Relaxed structures: Mg3Cd5S6Se2

One point defect at a time was put into Mg3Cd5S6Se2: Mg vacancy (next to 3 S and 1 Se); Mg interstitial. The perfect cell has 32 atoms. Its lattice was held, and the atoms relaxed.

A neutral Mg vacancy (next to 3 S and 1 Se) in Mg3Cd5S6Se2 (Cm), 32-atom cell, relaxed in r2SCAN:
31
Lattice="-1.846 -4.1572 6.9443 1.846 -4.1572 -6.9443 13.9569 2.0786 0.004" pbc="T T T"
Se 13.11 -2.072 -5.17
S 8.796 -2.079 -3.795
S 5.326 -4.157 -3.485
Cd 11.302 -2.073 -3.228
Mg 7.729 -4.154 -2.907
S 1.436 -4.153 -2.162
S 11.839 -4.148 -1.83
S 11.837 -0.003 -1.825
Mg 3.793 -4.154 -1.557
Cd 0.378 -6.195 -1.125
Cd 0.374 -2.116 -1.121
S 7.95 -4.176 -0.437
S 7.942 0.012 -0.439
Se 4.285 -6.233 -0.126
Se 4.328 -2.087 -0.123
Cd 10.395 -4.269 0.262
Cd 10.386 0.125 0.262
Cd 6.824 -6.237 0.585
Cd 6.885 -2.083 0.591
S 0.411 -6.178 1.399
S 0.436 -2.14 1.4
Se 10.898 -2.071 1.66
Cd 2.821 -6.248 2.096
Cd 2.851 -2.076 2.09
Mg -0.56 -4.153 2.362
S 6.909 -2.082 3.157
S 3.469 -4.166 3.467
Cd 9.384 -2.077 3.813
Mg 5.873 -4.165 4.036
S -0.404 -4.158 4.816
Mg 1.978 -4.165 5.413

A neutral Mg vacancy (next to 3 S and 1 Se) in Mg3Cd5S6Se2 (Cm), 32-atom cell, relaxed in PBEsol:
31
Lattice="-1.8347 -4.1352 6.8939 1.8347 -4.1352 -6.8939 13.8683 2.0676 0.0031" pbc="T T T"
Se 13.078 -2.064 -5.12
S 8.769 -2.067 -3.776
S 5.288 -4.136 -3.475
Cd 11.252 -2.062 -3.21
Mg 7.691 -4.131 -2.89
S 1.382 -4.131 -2.168
S 11.763 -4.127 -1.814
S 11.761 -0.002 -1.808
Mg 3.739 -4.13 -1.559
Cd 0.37 -6.16 -1.108
Cd 0.366 -2.107 -1.102
S 7.908 -4.157 -0.419
S 7.893 0.016 -0.423
Se 4.257 -6.193 -0.113
Se 4.309 -2.081 -0.11
Cd 10.334 -4.261 0.272
Cd 10.318 0.139 0.268
Cd 6.78 -6.202 0.58
Cd 6.851 -2.074 0.586
S 0.388 -6.19 1.392
S 0.418 -2.082 1.396
Se 10.829 -2.058 1.637
Cd 2.781 -6.22 2.076
Cd 2.817 -2.063 2.068
Mg -0.533 -4.13 2.33
S 6.888 -2.072 3.126
S 3.434 -4.145 3.419
Cd 9.34 -2.067 3.786
Mg 5.841 -4.144 3.999
S -0.425 -4.136 4.792
Mg 1.957 -4.143 5.375

A neutral Mg interstitial in Mg3Cd5S6Se2 (Cm), 32-atom cell, relaxed in r2SCAN:
33
Lattice="-1.846 -4.1572 6.9443 1.846 -4.1572 -6.9443 13.9569 2.0786 0.004" pbc="T T T"
Se 12.837 -2.088 -5.256
Mg 1.414 -4.082 -4.666
S 8.885 -1.937 -3.809
S 5.225 -3.92 -3.548
Cd 11.367 -2.24 -3.082
Mg 7.57 -3.853 -2.978
S 1.547 -4.181 -2.239
S 11.76 -4.442 -1.883
Mg 3.862 -4.131 -1.571
Cd 14.257 -4.093 -1.252
Cd 0.688 -2.04 -1.088
S 12.373 -1.143 -0.951
S 7.883 -4.057 -0.538
S 8.045 0.089 -0.456
Se 4.159 -1.984 -0.254
Se 4.378 -6.179 -0.158
Cd 10.322 -4.149 0.174
Cd 6.717 -1.941 0.271
Cd 10.429 -0.197 0.508
Cd 6.923 -6.168 0.576
S 0.418 -6.126 1.314
S 0.597 -2.002 1.493
Cd 2.875 -5.999 2.004
Se 10.778 -2.316 2.009
Cd 3.072 -1.962 2.165
Mg 13.364 -1.973 2.203
S 6.478 -1.709 2.813
Mg 8.775 -1.498 3.323
S 3.636 -4.06 3.476
Mg 6.145 -3.896 3.988
S -0.377 -4.093 4.688
Cd 9.203 -3.609 4.713
Mg 2 -4.032 5.298

A neutral Mg interstitial in Mg3Cd5S6Se2 (Cm), 32-atom cell, relaxed in PBEsol:
33
Lattice="-1.8347 -4.1352 6.8939 1.8347 -4.1352 -6.8939 13.8683 2.0676 0.0031" pbc="T T T"
Se 12.739 -2.082 -5.194
Mg 1.413 -4.049 -4.645
S 8.861 -1.94 -3.769
S 5.175 -3.897 -3.539
Cd 11.313 -2.195 -3.005
Mg 7.511 -3.829 -2.946
S 1.512 -4.152 -2.218
S 11.696 -4.41 -1.847
Mg 3.83 -4.119 -1.553
Cd 14.185 -4.093 -1.268
Cd 0.687 -2.001 -1.114
S 12.308 -1.122 -0.888
S 7.822 -4.059 -0.513
S 8.002 0.068 -0.422
Se 4.138 -1.97 -0.252
Se 4.365 -6.163 -0.147
Cd 10.239 -4.152 0.176
Cd 6.677 -1.949 0.275
Cd 10.359 -0.213 0.542
Cd 6.887 -6.158 0.591
S 0.429 -6.089 1.267
S 0.627 -1.966 1.444
Cd 2.851 -5.967 1.979
Se 10.688 -2.348 2.016
Cd 3.067 -1.954 2.149
Mg 13.266 -1.935 2.083
S 6.406 -1.717 2.793
Mg 8.699 -1.427 3.279
S 3.626 -4.047 3.428
Mg 6.12 -3.892 3.975
S -0.387 -4.067 4.591
Cd 9.136 -3.539 4.721
Mg 1.978 -4.012 5.232
